Relaxed structures from a DFT study of Ti on B's site in BN (P63/mmc)

They can include metastable forms and reference structures, such as a clean host or a free molecule. Learned potentials proposed many of the starting structures, and made any amorphous part.

A periodic cell (B47N48Ti, charge -3), relaxed in r2SCAN+rVV10:
96
Lattice="3.7508 -6.4965 6.5286 -7.5016 0 6.5286 -5.001 -8.662 0" pbc="T T T"
N -2.478 -5.787 1.636
B -3.746 -5.032 1.593
N 0.023 -1.462 1.622
B -1.265 -0.741 1.579
B -3.702 -9.385 1.687
N -3.661 -7.994 1.741
B -2.478 -7.261 1.695
B -1.235 -5.075 1.665
N -1.224 -3.628 1.7
B 0.025 -2.894 1.66
N -3.722 -3.599 1.822
B -2.478 -2.901 1.795
N -2.495 -1.477 1.804
N -2.524 -11.543 4.843
B -8.764 -7.924 4.819
B -7.501 -5.776 4.847
N 1.229 -5.046 4.846
B -3.762 -12.27 4.855
N -5.021 -11.542 4.887
B -7.523 -10.098 4.909
B -5.015 -10.102 4.893
B -2.511 -10.12 4.885
N -8.764 -9.382 4.889
N -6.265 -9.382 4.901
N -3.765 -9.382 4.904
N -1.257 -9.387 4.901
B -6.257 -7.937 4.873
B -3.756 -7.943 4.89
B -1.249 -7.948 4.919
N -7.498 -7.217 4.85
N -5.006 -7.22 4.901
N -2.506 -7.22 4.929
N -0.007 -7.22 4.911
B -5.003 -5.782 4.899
B -2.504 -5.779 4.927
B 0.003 -5.769 4.899
N -6.249 -5.062 4.893
N -3.755 -5.057 4.928
N -1.263 -5.05 4.926
B -6.256 -3.62 4.879
B -3.761 -3.614 4.924
B -1.263 -3.608 4.917
N -5.006 -2.902 4.902
N -2.513 -2.885 4.936
B -5.025 -1.45 4.85
Ti -1.137 -13.774 6.781
N -2.624 -14.546 7.811
N -1.221 -12.108 7.814
B -3.749 -13.764 8.049
N -3.724 -12.289 8.064
B -2.461 -11.528 8.055
N -6.225 -12.289 8.184
B -7.47 -11.571 8.19
B -4.962 -11.575 8.154
N -9.956 -10.147 8.215
N -7.466 -10.127 8.172
N -4.975 -10.123 8.183
B -8.719 -9.405 8.204
B -6.22 -9.404 8.177
B -3.731 -9.385 8.238
N -8.696 -7.961 8.219
N -6.216 -7.959 8.17
N -3.733 -7.944 8.226
B -7.466 -7.238 8.187
B -4.975 -7.227 8.197
N -7.474 -5.793 8.186
N -4.982 -5.789 8.177
N -2.488 -5.79 8.228
B -6.23 -5.066 8.191
B -3.729 -5.072 8.219
N -6.223 -3.627 8.186
N -3.718 -3.634 8.176
B -4.964 -2.913 8.197
N -2.494 -10.087 8.28
B -1.23 -9.389 8.311
N -1.238 -7.949 8.299
B -2.481 -7.228 8.267
B 0.014 -7.235 8.298
N -0.011 -5.795 8.265
B -1.24 -5.073 8.251
N -8.765 -13.716 11.083
N -6.228 -13.699 11.278
B -6.243 -12.273 11.299
N -7.485 -11.542 11.312
N -4.989 -11.548 11.343
B -3.75 -7.957 11.323
N -2.506 -7.259 11.297
N -5.004 -7.246 11.325
B -8.749 -12.307 11.412
B -7.5 -10.124 11.386
B -5.003 -10.111 11.373
N -6.252 -9.39 11.395
N -3.751 -9.404 11.373
B -6.24 -7.943 11.394
B -4.974 -5.769 11.407
B -7.519 -14.432 11.508

A periodic cell (B99N100Ti, charge +1), relaxed in r2SCAN+rVV10:
200
Lattice="12.5026 0 0 6.2513 10.8276 0 0 0 13.0573" pbc="T T T"
N 3.778 0.717 1.574
N 6.247 0.721 1.598
N 8.717 0.718 1.568
B 2.549 1.441 1.611
B 5.013 1.447 1.59
B 7.482 1.448 1.588
B 9.946 1.441 1.606
N 2.502 2.89 1.614
N 5.001 2.89 1.612
N 7.494 2.89 1.612
N 9.993 2.89 1.615
B 3.757 3.615 1.606
B 6.247 3.613 1.618
B 8.737 3.616 1.607
B 11.224 3.656 1.595
B 13.773 3.656 1.594
N 3.751 5.055 1.607
N 6.247 5.053 1.629
N 8.744 5.055 1.61
N 11.236 5.082 1.562
N 13.761 5.082 1.559
B 5 5.773 1.615
B 7.494 5.773 1.617
B 9.987 5.787 1.585
B 12.498 5.79 1.567
B 15.01 5.787 1.582
N 4.998 7.214 1.61
N 7.498 7.214 1.613
N 9.999 7.219 1.596
N 12.499 7.224 1.593
N 14.998 7.219 1.593
B 6.248 7.929 1.611
B 8.753 7.925 1.592
B 11.249 7.941 1.595
B 13.748 7.941 1.592
B 16.245 7.925 1.587
N 6.247 9.378 1.626
N 8.767 9.36 1.578
N 11.254 9.381 1.601
N 13.744 9.382 1.597
N 16.231 9.36 1.569
B 7.526 10.062 1.617
B 10.012 10.098 1.581
B 12.499 10.105 1.596
B 14.986 10.099 1.574
B 17.472 10.062 1.612
N 1.355 0.66 1.725
N 11.14 0.66 1.719
N 12.499 3.013 1.692
Ti 12.497 1.454 2.641
B 3.761 0.717 4.942
B 6.251 0.72 4.908
B 8.741 0.717 4.942
N 5.002 1.443 4.915
N 7.501 1.443 4.915
N 12.502 1.444 4.873
B 5.003 2.887 4.917
B 7.499 2.887 4.917
N 3.751 3.609 4.928
N 6.251 3.608 4.905
N 8.752 3.609 4.928
B 3.751 5.055 4.915
B 6.251 5.053 4.906
B 8.751 5.055 4.916
B 11.251 5.064 4.939
B 13.754 5.064 4.938
N 5 5.775 4.905
N 7.502 5.775 4.905
N 10.002 5.776 4.913
N 12.502 5.776 4.919
N 15.003 5.776 4.912
B 4.999 7.216 4.917
B 7.503 7.216 4.918
B 10.004 7.22 4.906
B 12.502 7.222 4.901
B 15.001 7.22 4.905
N 6.251 7.94 4.929
N 8.753 7.94 4.915
N 11.252 7.94 4.896
N 13.752 7.94 4.895
N 16.252 7.94 4.914
B 8.761 9.377 4.943
B 11.255 9.382 4.903
B 13.75 9.382 4.903
B 16.244 9.377 4.943
N 10.003 10.105 4.923
N 12.502 10.105 4.897
N 15.002 10.105 4.923
B 1.279 0.705 5.001
B 11.223 0.705 5.002
N 2.503 1.444 4.978
N 9.999 1.444 4.978
B 2.509 2.892 4.969
B 9.993 2.892 4.969
B 12.502 2.921 5.001
N 11.251 3.611 4.974
N 13.754 3.611 4.975
B 6.251 9.374 4.971
N 7.503 10.103 4.979
N 17.502 10.103 4.98
N 1.25 0.722 8.168
N 3.751 0.722 8.17
N 6.251 0.722 8.165
N 8.752 0.722 8.169
N 11.253 0.722 8.168
B 2.502 1.444 8.177
B 5.002 1.444 8.171
B 7.501 1.444 8.171
B 10 1.444 8.177
B 12.503 1.443 8.181
N 2.501 2.887 8.172
N 5.001 2.887 8.168
N 7.502 2.887 8.168
N 10.002 2.887 8.172
N 12.503 2.887 8.166
B 3.752 3.61 8.173
B 6.251 3.609 8.169
B 8.751 3.61 8.173
B 11.251 3.61 8.176
B 13.754 3.61 8.176
N 3.751 5.053 8.166
N 6.251 5.053 8.165
N 8.752 5.053 8.167
N 11.252 5.053 8.168
N 13.753 5.053 8.167
B 5.001 5.774 8.168
B 7.501 5.774 8.169
B 10.001 5.775 8.17
B 12.503 5.775 8.169
B 15.004 5.775 8.169
N 5.001 7.218 8.167
N 7.502 7.218 8.167
N 10.002 7.218 8.164
N 12.503 7.218 8.162
N 15.003 7.218 8.163
B 6.251 7.939 8.173
B 8.752 7.939 8.171
B 11.252 7.94 8.165
B 13.753 7.94 8.165
B 16.253 7.939 8.17
N 6.251 9.384 8.174
N 8.752 9.384 8.17
N 11.252 9.384 8.163
N 13.753 9.384 8.162
N 16.254 9.384 8.169
B 7.502 10.104 8.177
B 10.002 10.105 8.171
B 12.502 10.105 8.166
B 15.002 10.105 8.171
B 17.503 10.104 8.177
B 1.249 0.722 11.434
B 3.751 0.721 11.423
B 6.251 0.721 11.416
B 8.752 0.721 11.422
B 11.254 0.722 11.432
N 2.5 1.443 11.435
N 5.001 1.443 11.42
N 7.502 1.443 11.419
N 10.002 1.443 11.433
N 12.503 1.443 11.427
B 2.501 2.887 11.428
B 5.001 2.887 11.42
B 7.501 2.887 11.42
B 10.002 2.887 11.428
B 12.503 2.885 11.432
N 3.751 3.608 11.424
N 6.251 3.608 11.422
N 8.752 3.608 11.425
N 11.252 3.608 11.432
N 13.753 3.608 11.432
B 3.751 5.052 11.418
B 6.252 5.052 11.42
B 8.752 5.052 11.42
B 11.252 5.052 11.419
B 13.753 5.052 11.419
N 5.001 5.774 11.421
N 7.502 5.774 11.422
N 10.002 5.774 11.418
N 12.503 5.774 11.415
N 15.003 5.774 11.416
B 5.001 7.217 11.42
B 7.502 7.217 11.421
B 10.002 7.218 11.415
B 12.503 7.218 11.411
B 15.003 7.218 11.413
N 6.251 7.939 11.427
N 8.752 7.939 11.421
N 11.252 7.939 11.414
N 13.753 7.939 11.412
N 16.253 7.939 11.418
B 6.252 9.383 11.43
B 8.752 9.383 11.424
B 11.253 9.383 11.414
B 13.753 9.383 11.412
B 16.253 9.383 11.422
N 7.502 10.105 11.436
N 10.002 10.105 11.421
N 12.503 10.105 11.415
N 15.003 10.105 11.419
N 17.504 10.105 11.434

A periodic cell (B99N100Ti, charge -1, atomic moments summing to 1.5 μB), relaxed in r2SCAN+rVV10:
200
Lattice="12.5026 0 0 6.2513 10.8276 0 0 0 13.0573" pbc="T T T"
N 3.78 0.717 1.542
N 8.716 0.718 1.534
N 11.237 5.084 1.539
N 13.761 5.084 1.533
B 12.499 5.786 1.544
N 8.769 9.359 1.545
N 16.229 9.36 1.532
B 14.991 10.102 1.541
N 6.248 0.72 1.562
B 5.008 1.444 1.567
B 7.488 1.445 1.564
N 5.001 2.89 1.601
N 7.495 2.89 1.603
B 3.744 3.608 1.619
B 6.248 3.611 1.612
B 8.752 3.608 1.625
N 3.751 5.055 1.595
N 6.248 5.054 1.627
N 8.745 5.056 1.604
B 4.998 5.776 1.608
B 7.498 5.776 1.613
B 9.993 5.785 1.567
B 15.005 5.785 1.559
N 4.998 7.216 1.597
N 7.498 7.217 1.603
N 10.001 7.22 1.564
N 12.499 7.227 1.555
N 14.997 7.221 1.554
B 6.248 7.946 1.623
B 8.754 7.932 1.569
B 11.25 7.942 1.56
B 13.748 7.942 1.554
B 16.245 7.933 1.558
N 11.256 9.38 1.561
N 13.742 9.381 1.552
B 10.008 10.101 1.551
B 12.499 10.105 1.559
B 2.523 1.424 1.665
B 9.973 1.424 1.669
N 2.501 2.89 1.667
N 9.995 2.89 1.675
B 11.254 3.641 1.662
B 13.744 3.641 1.657
N 6.248 9.381 1.677
B 7.529 10.095 1.671
B 17.47 10.095 1.669
N 1.362 0.657 1.827
N 11.132 0.655 1.836
N 12.5 3.018 1.811
Ti 12.502 1.448 2.945
B 3.753 0.726 4.941
B 6.252 0.723 4.892
B 8.751 0.725 4.942
N 5.004 1.446 4.91
N 7.5 1.446 4.911
B 5.004 2.889 4.915
B 7.5 2.889 4.917
N 3.758 3.614 4.945
N 6.252 3.611 4.905
N 8.746 3.614 4.948
B 3.753 5.055 4.913
B 6.252 5.053 4.9
B 8.751 5.055 4.916
B 11.25 5.053 4.94
B 13.757 5.053 4.938
N 5.003 5.775 4.902
N 7.501 5.774 4.904
N 10 5.777 4.91
N 12.503 5.775 4.914
N 15.006 5.777 4.907
B 5.001 7.217 4.913
B 7.503 7.217 4.915
B 10.002 7.219 4.891
B 12.503 7.217 4.88
B 15.004 7.219 4.888
N 6.252 7.933 4.946
N 8.752 7.938 4.91
N 11.252 7.941 4.879
N 13.754 7.941 4.877
N 16.254 7.938 4.907
B 8.751 9.382 4.941
B 11.252 9.386 4.882
B 13.755 9.386 4.881
B 16.256 9.382 4.94
N 10.002 10.107 4.916
N 12.503 10.107 4.88
N 15.004 10.106 4.916
B 1.259 0.718 5.027
B 11.245 0.718 5.029
N 2.513 1.451 5.017
N 9.991 1.451 5.019
B 2.511 2.893 4.998
B 9.993 2.893 5.001
B 12.504 2.897 5.023
N 11.241 3.617 5.016
N 13.766 3.617 5.015
B 6.252 9.374 4.999
N 7.502 10.093 5.016
N 17.504 10.092 5.017
N 12.503 1.444 5.175
N 1.251 0.722 8.213
N 3.752 0.722 8.187
N 6.252 0.722 8.17
N 8.752 0.722 8.186
N 11.252 0.722 8.213
B 2.5 1.443 8.198
B 5.001 1.443 8.177
B 7.502 1.443 8.177
B 10.003 1.443 8.198
B 12.503 1.444 8.214
N 2.501 2.887 8.197
N 5.001 2.887 8.176
N 7.502 2.887 8.177
N 10.002 2.888 8.197
N 12.503 2.888 8.211
B 3.75 3.609 8.181
B 6.252 3.609 8.173
B 8.753 3.609 8.183
B 11.253 3.609 8.197
B 13.753 3.609 8.197
N 3.751 5.053 8.174
N 6.252 5.053 8.17
N 8.752 5.053 8.176
N 11.253 5.053 8.185
N 13.753 5.053 8.184
B 5.001 5.775 8.171
B 7.502 5.775 8.172
B 10.003 5.775 8.176
B 12.503 5.775 8.177
B 15.003 5.775 8.174
N 5.001 7.219 8.174
N 7.502 7.219 8.175
N 10.003 7.219 8.169
N 12.503 7.219 8.164
N 15.003 7.219 8.167
B 6.252 7.941 8.181
B 8.752 7.941 8.176
B 11.253 7.94 8.165
B 13.753 7.94 8.164
B 16.253 7.941 8.174
N 6.252 9.384 8.197
N 8.753 9.384 8.186
N 11.253 9.384 8.166
N 13.753 9.384 8.165
N 16.253 9.384 8.184
B 7.502 10.106 8.198
B 10.003 10.106 8.179
B 12.503 10.105 8.166
B 15.003 10.106 8.178
B 17.504 10.106 8.197
B 3.75 0.722 11.435
B 6.252 0.722 11.415
B 8.754 0.722 11.434
N 5.002 1.444 11.419
N 7.502 1.444 11.418
B 5.002 2.887 11.429
B 7.503 2.887 11.43
N 3.752 3.609 11.432
N 6.252 3.609 11.424
N 8.753 3.609 11.434
N 13.754 3.608 11.449
B 3.752 5.052 11.427
B 6.252 5.052 11.428
B 8.753 5.052 11.43
B 11.253 5.051 11.434
B 13.754 5.051 11.431
N 5.002 5.774 11.422
N 7.502 5.774 11.425
N 10.002 5.774 11.418
N 12.503 5.774 11.415
N 15.004 5.774 11.414
B 5.003 7.218 11.427
B 7.502 7.218 11.43
B 10.002 7.218 11.416
B 12.503 7.217 11.407
B 15.005 7.218 11.411
N 6.252 7.939 11.433
N 8.752 7.939 11.419
N 11.253 7.94 11.402
N 13.754 7.939 11.399
N 16.255 7.939 11.414
B 8.751 9.384 11.435
B 11.252 9.384 11.409
B 13.754 9.384 11.407
B 16.256 9.384 11.432
N 10.002 10.105 11.419
N 12.503 10.105 11.402
N 15.004 10.105 11.415
N 17.505 10.105 11.449
B 1.249 0.723 11.47
B 11.255 0.723 11.469
N 2.501 1.443 11.451
N 10.003 1.443 11.45
N 12.503 1.443 11.465
B 2.5 2.886 11.451
B 10.004 2.886 11.453
B 12.504 2.885 11.47
N 11.253 3.608 11.45
B 6.252 9.385 11.452
N 7.502 10.105 11.451

A periodic cell (B99N100Ti, charge -2, atomic moments summing to 0.8 μB), relaxed in r2SCAN+rVV10:
200
Lattice="12.5026 0 0 6.2513 10.8276 0 0 0 13.0573" pbc="T T T"
Ti 12.678 1.345 0.383
N 11.133 0.617 1.315
N 12.538 3.049 1.315
B 10 1.407 1.524
N 10.025 2.878 1.53
B 11.287 3.634 1.524
B 8.784 3.594 1.614
B 13.767 3.647 1.597
N 6.273 5.044 1.645
B 17.48 10.08 1.593
N 3.794 0.712 1.735
N 6.268 0.712 1.692
N 8.74 0.709 1.724
B 5.023 1.434 1.69
B 7.512 1.433 1.692
N 2.518 2.884 1.664
N 5.023 2.881 1.675
N 7.521 2.879 1.652
B 3.762 3.596 1.672
B 6.273 3.6 1.652
N 3.774 5.047 1.692
N 8.772 5.045 1.651
N 11.261 5.075 1.724
B 5.021 5.767 1.668
B 7.524 5.766 1.65
B 10.02 5.776 1.691
B 12.52 5.78 1.742
B 15.028 5.777 1.747
N 5.021 7.207 1.688
N 7.521 7.208 1.669
N 10.021 7.214 1.693
N 12.519 7.222 1.736
B 6.271 7.942 1.665
B 8.774 7.931 1.687
B 11.27 7.937 1.704
B 13.768 7.935 1.741
B 16.266 7.922 1.744
N 6.266 9.376 1.656
N 8.785 9.357 1.732
N 11.273 9.375 1.698
N 13.761 9.373 1.734
B 10.022 10.098 1.718
B 12.517 10.098 1.703
B 15.01 10.093 1.74
B 2.52 1.414 1.759
N 13.784 5.085 1.775
N 15.018 7.213 1.756
N 16.244 9.346 1.771
B 7.539 10.109 1.755
N 1.332 0.678 1.866
B 1.242 0.728 4.868
B 3.742 0.728 4.913
B 6.244 0.728 4.915
B 8.748 0.728 4.891
B 11.249 0.729 4.867
N 2.494 1.449 4.908
N 4.995 1.449 4.922
N 7.495 1.449 4.907
N 9.996 1.449 4.876
N 12.495 1.449 4.882
B 2.493 2.891 4.898
B 4.994 2.893 4.911
B 7.496 2.892 4.896
B 9.997 2.891 4.871
B 12.496 2.889 4.87
N 3.745 3.614 4.917
N 6.245 3.614 4.91
N 8.745 3.614 4.889
N 11.245 3.614 4.879
N 13.746 3.614 4.896
B 3.744 5.057 4.918
B 6.245 5.058 4.908
B 8.746 5.057 4.896
B 11.246 5.056 4.894
B 13.746 5.055 4.907
N 4.995 5.779 4.921
N 7.495 5.779 4.91
N 9.995 5.779 4.909
N 12.496 5.779 4.92
N 14.997 5.779 4.929
B 4.996 7.224 4.916
B 7.495 7.224 4.91
B 9.995 7.223 4.916
B 12.496 7.222 4.925
B 14.998 7.223 4.928
N 6.245 7.945 4.915
N 8.745 7.945 4.921
N 11.245 7.945 4.929
N 13.746 7.945 4.936
N 16.248 7.945 4.927
B 6.245 9.391 4.896
B 8.743 9.39 4.912
B 11.244 9.39 4.924
B 13.747 9.39 4.924
B 16.249 9.39 4.904
N 7.495 10.11 4.906
N 9.995 10.111 4.924
N 12.496 10.111 4.928
N 14.997 10.111 4.916
N 17.497 10.111 4.892
N 1.247 0.724 8.146
N 3.748 0.723 8.147
N 8.748 0.723 8.141
N 11.249 0.723 8.131
B 10.001 1.444 8.141
N 2.497 2.89 8.143
N 7.498 2.889 8.148
N 9.999 2.889 8.134
N 12.499 2.89 8.132
B 8.75 3.61 8.148
B 11.251 3.61 8.142
B 13.749 3.61 8.146
N 8.749 5.055 8.148
N 11.249 5.056 8.142
N 13.749 5.056 8.143
N 6.247 9.386 8.143
N 8.75 9.386 8.148
N 16.249 9.385 8.142
B 17.501 10.108 8.145
N 6.248 0.723 8.152
B 2.495 1.444 8.164
B 4.996 1.444 8.156
B 7.499 1.444 8.151
B 12.501 1.445 8.151
N 4.998 2.889 8.152
B 3.745 3.61 8.155
B 6.247 3.61 8.156
N 3.747 5.055 8.152
N 6.248 5.055 8.155
B 4.997 5.777 8.158
B 7.498 5.777 8.156
B 10 5.777 8.152
B 12.5 5.777 8.152
B 14.999 5.777 8.155
N 4.997 7.22 8.152
N 7.498 7.221 8.151
N 9.999 7.221 8.153
N 12.499 7.221 8.157
N 14.999 7.221 8.156
B 6.248 7.945 8.154
B 8.749 7.944 8.156
B 11.249 7.943 8.16
B 13.749 7.942 8.161
B 16.249 7.943 8.155
N 11.25 9.385 8.155
N 13.749 9.385 8.155
B 7.498 10.11 8.165
B 9.998 10.108 8.155
B 12.499 10.107 8.159
B 15 10.107 8.151
N 12.488 1.451 11.197
B 11.249 0.73 11.307
N 2.522 1.462 11.297
N 9.982 1.453 11.312
B 2.509 2.884 11.303
B 9.989 2.894 11.335
B 12.493 2.885 11.308
N 3.756 3.62 11.345
N 11.233 3.619 11.314
N 13.757 3.618 11.308
N 6.243 7.929 11.349
B 6.257 9.378 11.307
N 7.496 10.077 11.301
N 17.497 10.096 11.309
B 3.74 0.738 11.352
B 6.245 0.728 11.417
B 8.747 0.73 11.388
N 7.494 1.45 11.411
N 5.004 1.452 11.376
B 4.998 2.893 11.384
B 7.494 2.892 11.407
N 6.247 3.615 11.412
N 8.739 3.615 11.38
B 13.748 5.046 11.386
B 3.745 5.057 11.398
B 6.244 5.056 11.417
B 8.743 5.056 11.406
B 11.242 5.051 11.386
N 4.995 5.777 11.415
N 7.493 5.774 11.412
N 9.992 5.776 11.408
N 12.495 5.777 11.409
N 14.998 5.779 11.414
B 4.994 7.22 11.4
B 7.494 7.217 11.385
B 9.992 7.219 11.416
B 12.493 7.218 11.441
B 14.996 7.221 11.438
N 8.745 7.932 11.378
N 11.243 7.943 11.435
N 13.744 7.943 11.449
N 16.245 7.941 11.415
B 8.732 9.384 11.354
B 11.236 9.393 11.434
B 13.746 9.39 11.443
B 16.255 9.39 11.388
N 9.994 10.109 11.397
N 12.495 10.11 11.437
N 14.996 10.11 11.41
B 1.25 0.723 11.591

A periodic cell (B99N100Ti, atomic moments summing to 0.8 μB), relaxed in r2SCAN+rVV10:
200
Lattice="12.5026 0 0 6.2513 10.8276 0 0 0 13.0573" pbc="T T T"
N 8.722 0.719 1.549
N 11.234 5.089 1.545
N 13.759 5.085 1.543
N 16.231 9.36 1.549
N 3.773 0.716 1.566
N 6.248 0.722 1.585
B 2.522 1.428 1.638
B 5.006 1.443 1.584
B 7.489 1.444 1.577
B 9.975 1.43 1.625
N 2.495 2.889 1.634
N 4.998 2.888 1.613
N 7.493 2.889 1.612
N 9.993 2.893 1.638
B 3.745 3.608 1.613
B 6.245 3.61 1.62
B 8.745 3.611 1.616
B 13.751 3.647 1.608
B 11.235 3.654 1.612
N 3.748 5.053 1.604
N 6.246 5.052 1.634
N 8.744 5.056 1.61
B 4.997 5.773 1.615
B 7.495 5.773 1.62
B 9.989 5.788 1.577
B 12.497 5.79 1.551
B 15.005 5.787 1.571
N 4.997 7.214 1.607
N 7.499 7.214 1.614
N 9.999 7.221 1.586
N 12.499 7.228 1.578
N 14.998 7.221 1.576
B 6.248 7.937 1.622
B 8.754 7.929 1.585
B 11.249 7.942 1.582
B 13.749 7.943 1.575
B 16.245 7.931 1.573
N 8.77 9.357 1.566
N 11.257 9.381 1.588
N 13.744 9.382 1.577
B 10.01 10.098 1.572
B 12.5 10.107 1.581
B 14.992 10.102 1.555
B 17.474 10.085 1.638
N 12.49 3.021 1.723
N 6.248 9.376 1.661
B 7.527 10.072 1.655
N 1.352 0.647 1.786
N 11.152 0.661 1.751
Ti 12.509 1.486 2.804
B 6.252 0.721 4.9
B 8.746 0.721 4.934
N 5.003 1.444 4.918
N 7.5 1.444 4.912
B 5.003 2.888 4.921
B 7.5 2.888 4.918
N 3.751 3.61 4.949
N 6.251 3.609 4.908
N 8.752 3.61 4.947
B 3.752 5.054 4.923
B 6.251 5.053 4.907
B 8.751 5.054 4.925
N 5.001 5.775 4.907
N 7.502 5.775 4.911
N 10.002 5.775 4.925
N 12.503 5.776 4.943
N 15.004 5.776 4.921
B 5.001 7.218 4.915
B 7.502 7.217 4.921
B 10.003 7.219 4.905
B 12.503 7.222 4.901
B 15.003 7.22 4.899
N 6.252 7.94 4.941
N 8.752 7.939 4.919
N 11.252 7.94 4.894
N 13.753 7.941 4.89
N 16.253 7.939 4.908
B 11.254 9.383 4.897
B 13.753 9.384 4.889
B 16.25 9.381 4.93
N 10.003 10.106 4.931
N 12.503 10.106 4.89
N 15.003 10.106 4.91
B 3.76 0.719 4.956
B 11.236 0.714 5.001
N 2.508 1.446 5.033
N 9.995 1.447 4.995
B 2.51 2.891 5.019
B 9.994 2.889 5.003
N 11.252 3.612 5.046
B 11.251 5.062 4.969
B 13.755 5.064 4.969
B 6.25 9.377 4.989
B 8.757 9.38 4.954
N 7.504 10.103 5.024
N 17.503 10.1 4.988
B 1.275 0.711 5.078
N 12.509 1.449 5.061
B 12.505 2.916 5.116
N 13.757 3.614 5.051
N 1.25 0.722 8.204
N 3.751 0.722 8.189
N 6.251 0.722 8.172
N 8.752 0.722 8.182
N 11.252 0.722 8.201
B 2.502 1.444 8.205
B 5.002 1.444 8.183
B 7.501 1.444 8.179
B 10.001 1.444 8.198
B 12.502 1.443 8.215
N 2.501 2.888 8.202
N 5.001 2.888 8.18
N 7.502 2.888 8.178
N 10.002 2.888 8.197
N 12.503 2.888 8.203
B 3.752 3.61 8.19
B 6.252 3.61 8.178
B 8.751 3.61 8.188
B 11.251 3.61 8.204
B 13.754 3.61 8.206
N 3.751 5.053 8.179
N 6.252 5.053 8.173
N 8.752 5.053 8.18
N 11.252 5.053 8.19
N 13.753 5.053 8.19
B 5.001 5.775 8.176
B 7.501 5.775 8.177
B 10.002 5.775 8.184
B 12.503 5.775 8.187
B 15.004 5.775 8.182
N 5.001 7.219 8.174
N 7.502 7.218 8.177
N 10.002 7.218 8.174
N 12.503 7.218 8.17
N 15.003 7.218 8.17
B 6.251 7.94 8.184
B 8.752 7.94 8.182
B 11.252 7.94 8.173
B 13.753 7.94 8.171
B 16.253 7.94 8.176
N 6.252 9.384 8.193
N 8.752 9.384 8.187
N 11.252 9.384 8.17
N 13.753 9.384 8.166
N 16.253 9.384 8.179
B 7.502 10.104 8.201
B 10.002 10.105 8.185
B 12.503 10.106 8.171
B 15.003 10.105 8.178
B 17.503 10.105 8.195
B 3.75 0.722 11.435
B 6.251 0.722 11.421
B 8.752 0.722 11.431
N 2.5 1.443 11.445
N 5.001 1.444 11.424
N 7.501 1.443 11.422
N 10.002 1.443 11.441
N 12.502 1.443 11.447
B 2.5 2.887 11.443
B 5.001 2.887 11.43
B 7.501 2.887 11.429
B 10.002 2.886 11.443
N 3.751 3.609 11.431
N 6.251 3.609 11.427
N 8.751 3.609 11.432
N 11.252 3.609 11.442
N 13.752 3.608 11.442
B 3.751 5.052 11.426
B 6.251 5.053 11.429
B 8.752 5.052 11.429
B 11.252 5.051 11.43
B 13.753 5.051 11.428
N 5.001 5.774 11.425
N 7.501 5.774 11.427
N 10.001 5.774 11.421
N 12.502 5.774 11.417
N 15.003 5.774 11.417
B 5.001 7.218 11.427
B 7.501 7.218 11.43
B 10.001 7.218 11.42
B 12.502 7.218 11.412
B 15.003 7.218 11.415
N 6.251 7.94 11.432
N 8.751 7.94 11.424
N 11.252 7.94 11.412
N 13.753 7.94 11.408
N 16.253 7.939 11.418
B 6.251 9.384 11.444
B 8.751 9.384 11.435
B 11.252 9.384 11.417
B 13.753 9.384 11.413
B 16.254 9.384 11.429
N 7.501 10.105 11.446
N 10.002 10.105 11.424
N 12.502 10.105 11.412
N 15.003 10.105 11.418
N 17.503 10.105 11.441
B 1.248 0.722 11.456
B 11.254 0.722 11.454
B 12.502 2.885 11.454

A periodic cell (B47N48Ti, charge +1), relaxed in HSE06:
96
Lattice="3.7508 -6.4965 6.5286 -7.5016 0 6.5286 -5.001 -8.662 0" pbc="T T T"
N -3.747 -3.587 1.545
B -3.717 -9.434 1.616
B -2.442 -7.225 1.613
N -2.499 -5.775 1.613
B -1.243 -5.052 1.605
B -3.733 -5.01 1.591
N -1.249 -3.612 1.592
B -2.499 -2.889 1.556
B 0.002 -2.897 1.608
N -2.519 -1.46 1.551
N 0.001 -1.449 1.62
B -1.278 -0.763 1.601
N -6.371 -8.001 1.704
N -3.634 -8.009 1.717
N -5.01 -5.645 1.69
Ti -5.003 -7.213 2.581
N -5.001 -7.218 4.797
B -3.748 -12.274 4.899
N -2.499 -11.55 4.901
N -5.001 -11.55 4.909
B -7.51 -10.11 4.917
B -5.001 -10.115 4.933
B -2.492 -10.113 4.912
N -8.752 -9.383 4.903
N -6.252 -9.385 4.937
N -3.75 -9.385 4.935
N -1.249 -9.384 4.893
B -6.282 -7.957 4.947
B -3.721 -7.957 4.944
B -8.763 -7.943 4.914
B -1.239 -7.944 4.903
N -7.503 -7.217 4.936
N -2.498 -7.218 4.93
N 0.002 -7.218 4.884
B -7.511 -5.769 4.929
B -2.492 -5.77 4.927
B 0.004 -5.775 4.89
B -5.002 -5.74 4.946
N -6.253 -5.051 4.932
N -3.75 -5.051 4.933
N -1.249 -5.052 4.902
N 1.251 -5.053 4.889
B -6.254 -3.598 4.908
B -3.752 -3.6 4.914
B -1.25 -3.609 4.905
N -5.001 -2.887 4.899
N -2.501 -2.887 4.907
B -5.005 -1.441 4.892
B -3.815 -13.714 8.134
N -6.259 -12.271 8.144
N -3.762 -12.266 8.146
B -7.504 -11.552 8.148
B -5.016 -11.543 8.142
B -2.534 -11.496 8.127
N -9.979 -10.138 8.111
N -7.496 -10.111 8.14
N -5.007 -10.102 8.137
N -2.522 -10.07 8.09
B -8.737 -9.394 8.122
B -6.252 -9.384 8.142
B -3.769 -9.363 8.12
B -1.257 -9.371 8.088
N -8.714 -7.947 8.108
N -6.242 -7.94 8.132
N -3.759 -7.927 8.125
N -1.262 -7.936 8.103
B -7.48 -7.217 8.13
B -5.003 -7.211 8.149
B -2.508 -7.214 8.127
B -0.016 -7.221 8.093
N -7.499 -5.775 8.142
N -5.006 -5.773 8.147
N -2.516 -5.776 8.137
N -0.042 -5.777 8.097
B -1.278 -5.05 8.126
N -6.251 -3.615 8.146
N -3.747 -3.619 8.147
B -4.992 -2.91 8.135
B -6.253 -5.053 8.152
B -3.757 -5.056 8.152
B -7.505 -14.436 11.416
N -8.751 -13.715 11.406
N -6.252 -13.715 11.429
B -8.75 -12.275 11.418
B -6.255 -12.272 11.423
N -7.501 -11.55 11.416
N -5.002 -11.549 11.43
B -7.498 -10.108 11.41
B -5.002 -10.103 11.415
N -6.25 -9.384 11.403
N -3.751 -9.383 11.417
B -6.248 -7.94 11.404
B -3.751 -7.938 11.409
N -5 -7.218 11.406
N -2.5 -7.218 11.414
B -4.998 -5.775 11.411
